Relaxed structures: LaFe3Sn2

Biaxial strain was applied to LaFe3Sn2 in the (0001) plane. Positive strain is tensile. Indices refer to the conventional cell of the ordered crystal (P6/mmm). The atoms and the rest of the lattice relaxed, so that the only stress is the imposed one.

LaFe3Sn2 (P6/mmm), -0.8% biaxial strain in the (0001) plane, spin-polarized, relaxed in PBE (VASP):
{"group": "P6/mmm", "cell": {"a": 5.601, "c": 4.251}, "sites": [["Fe", "3g", 0, 0.5, 0.5], ["La", "1a", 0, 0, 0], ["Sn", "2c", "1/3", "2/3", 0]]}

LaFe3Sn2 (P6/mmm), +0.8% biaxial strain in the (0001) plane, spin-polarized, relaxed in PBE (VASP):
{"group": "P6/mmm", "cell": {"a": 5.691, "c": 4.22}, "sites": [["Fe", "3g", 0, 0.5, 0.5], ["La", "1a", 0, 0, 0], ["Sn", "2c", "1/3", "2/3", 0]]}

LaFe3Sn2 (P6/mmm), +1.6% biaxial strain in the (0001) plane, spin-polarized, relaxed in PBE (VASP):
{"group": "P6/mmm", "cell": {"a": 5.736, "c": 4.203}, "sites": [["Fe", "3g", 0, 0.5, 0.5], ["La", "1a", 0, 0, 0], ["Sn", "2c", "1/3", "2/3", 0]]}

LaFe3Sn2 (P6/mmm), +1.6% biaxial strain in the (0001) plane, other dimensions held, spin-polarized, relaxed in PBE (VASP):
{"group": "P6/mmm", "cell": {"a": 5.736, "c": 4.236}, "sites": [["Fe", "3g", 0, 0.5, 0.5], ["La", "1a", 0, 0, 0], ["Sn", "2c", "1/3", "2/3", 0]]}
